Relaxed structures: La4In3

Films of La4In3 were cut with (10-10) or (11-20) faces. Each has the bulk's composition, and bare surfaces. The in-plane lattice was held at the bulk's, and all atoms relaxed.

La4In3 (R-3), relaxed in PBEsol:
{"group": "R-3", "cell": {"a": 14.575, "c": 6.774}, "sites": [["In", "18f", 0.0613, 0.823, 0.731], ["La", "3a", 0, 0, 0], ["La", "3b", 0, 0, 0.5], ["La", "18f", 0.0641, 0.8085, 0.2233]]}

The (10-10) surface of La4In3 (R-3), 8.4 Å film, relaxed in r2SCAN:
28
Lattice="14.8425 0 0 0 6.9199 0 0 0 21.1527" pbc="T T F"
La 12.322 5.541 6.721
In 12.371 2.155 7.006
In 0.718 5.541 7.083
La 0.977 1.97 7.19
La 3.812 4.485 7.756
In 4.181 1.041 7.921
La 7.212 2.69 8.057
In 10.255 4.219 8.851
La 7.3 5.947 8.88
In 13.816 0.215 9.173
La 10.523 0.955 9.532
La 13.88 3.634 9.639
La 2.121 6.009 10.146
In 2.327 2.641 10.329
In 5.095 4.279 10.824
La 5.3 0.911 11.006
La 8.384 3.286 11.514
La 11.741 5.965 11.62
In 8.448 6.704 11.98
La 0.121 0.972 12.272
In 12.008 2.701 12.301
La 0.21 4.23 13.096
In 3.241 5.879 13.231
La 3.609 2.435 13.397
La 6.444 4.95 13.962
In 6.703 1.379 14.07
In 9.892 4.765 14.147
La 9.942 1.379 14.432

The (10-10) surface of La4In3 (R-3), 8.4 Å film, relaxed in PBEsol:
28
Lattice="14.5749 0 0 0 6.7739 0 0 0 21.1527" pbc="T T F"
La 12.224 5.542 6.871
In 12.087 2.204 7.117
In 0.872 5.701 7.163
La 0.866 2.25 7.291
La 3.764 4.223 7.78
In 3.875 0.866 7.883
La 7.023 2.551 8.182
La 7.148 5.729 8.81
In 10.121 4.116 8.919
In 13.639 0.341 9.284
La 10.297 0.87 9.546
La 13.67 3.644 9.659
In 2.275 2.594 10.345
La 2.084 5.906 10.282
In 5.013 4.18 10.808
La 5.203 0.868 10.871
La 8.192 3.13 11.494
La 11.566 5.904 11.607
In 8.224 6.433 11.868
In 11.741 2.658 12.234
La 0.139 1.045 12.342
La 0.264 4.223 12.971
In 3.412 5.908 13.27
La 3.523 2.551 13.373
La 6.421 4.524 13.862
In 6.415 1.073 13.99
In 9.776 4.57 14.035
La 9.638 1.232 14.281

The (11-20) surface of La4In3 (R-3), 14.6 Å film, relaxed in r2SCAN:
28
Lattice="6.9199 0 0 -2.3066 8.5693 0 0 0 26.804" pbc="T T F"
La 4.155 3.789 6.52
In 0.503 4.283 7.043
La 1.624 7.339 7.218
In -1.753 6.641 7.793
La 0.749 1.338 8.626
In 4.13 1.545 8.781
La 2.778 4.597 9.616
La -1.05 4.237 10.052
In 0.246 7.393 10.315
La 3.589 7.635 10.725
In 0.469 1.977 11.944
La 3.784 1.786 12.073
In 4.183 5.09 12.782
La 0.834 5.138 13.058
La -0.834 7.716 13.746
In 2.737 7.764 14.022
La 5.442 2.498 14.73
In 1.837 2.307 14.86
La 3.33 5.219 16.079
In -0.246 5.461 16.489
La 3.357 0.048 16.752
La 4.142 8.257 17.188
In 5.096 2.74 18.023
La 1.558 2.947 18.178
In 1.753 6.213 19.011
La 5.295 5.515 19.585
In 1.804 0.001 19.761
La 5.072 0.496 20.284

The (11-20) surface of La4In3 (R-3), 14.6 Å film, relaxed in PBEsol:
28
Lattice="6.7739 0 0 -2.258 8.4148 0 0 0 26.804" pbc="T T F"
La 3.95 3.764 6.682
In 0.436 4.249 7.144
La 1.644 7.226 7.297
In -1.691 6.551 7.867
La 0.687 1.353 8.695
In 4.015 1.51 8.883
La 2.733 4.535 9.72
La -1.039 4.186 10.119
In 0.207 7.317 10.37
La 3.509 7.472 10.732
In 0.461 1.902 11.962
La 3.731 1.775 12.11
In 4.087 5.01 12.836
La 0.786 5.044 13.03
La -0.786 7.578 13.774
In 2.687 7.612 13.968
La 5.301 2.432 14.694
In 1.797 2.306 14.842
La 3.265 5.15 16.072
In -0.207 5.305 16.434
La 3.297 0.022 16.685
La 4.041 8.088 17.084
In 5.017 2.697 17.921
La 1.571 2.854 18.109
In 1.691 6.071 18.937
La 5.129 5.396 19.507
In -0.436 8.373 19.66
La 5.082 0.443 20.122
